Relaxed structures: MnNiF4

One point defect at a time was put into MnNiF4: F vacancy (next to 1 Mn and 2 Ni); Mn vacancy. The perfect cell has 24 atoms. Its lattice was held, and the atoms relaxed.

MnNiF4 (Cmmm), spin-polarized, not the ground state, relaxed in PBEsol (VASP):
{"group": "Cmmm", "cell": {"a": 6.699, "b": 6.757, "c": 3.174}, "sites": [["F", "4g", 0.2045, 0.5, 0], ["F", "4j", 0, 0.1865, 0.5], ["Mn", "2c", 0, 0.5, 0.5], ["Ni", "2a", 0, 0, 0]]}

A neutral F vacancy (next to 1 Mn and 2 Ni) in MnNiF4 (Cmmm), 24-atom cell, spin-polarized, not the ground state, relaxed in PBEsol (VASP):
{"group": "Imm2", "cell": {"a": 6.699, "b": 12.697, "c": 6.757}, "sites": [["F", "2a", 0, 0, 0.1696], ["F", "2b", 0, 0.5, 0.1897], ["F", "2b", 0, 0.5, 0.8148], ["F", "4d", 0, 0.2535, 0.8145], ["F", "4d", 0, 0.2569, 0.1948], ["F", "8e", 0.2001, 0.1214, 0.5071], ["F", "8e", 0.207, 0.3766, 0.4953], ["Mn", "2a", 0, 0, 0.476], ["Mn", "2b", 0, 0.5, 0.5022], ["Mn", "4d", 0, 0.2516, 0.5027], ["Ni", "4d", 0, 0.1254, 0.9959], ["Ni", "4d", 0, 0.3763, 0.0046]]}

A neutral Mn vacancy in MnNiF4 (Cmmm), 24-atom cell, spin-polarized, not the ground state, relaxed in PBEsol (VASP):
{"group": "Immm", "cell": {"a": 6.699, "b": 6.757, "c": 12.697}, "sites": [["F", "4g", 0, 0.1785, 0], ["F", "4h", 0, 0.1872, 0.5], ["F", "8l", 0, 0.1855, 0.2481], ["F", "8m", 0.1858, 0.5, 0.3626], ["F", "8m", 0.2029, 0.5, 0.1433], ["Mn", "2b", 0, 0.5, 0.5], ["Mn", "4j", 0, 0.5, 0.2421], ["Ni", "4i", 0, 0, 0.1209], ["Ni", "4i", 0, 0, 0.3713]]}
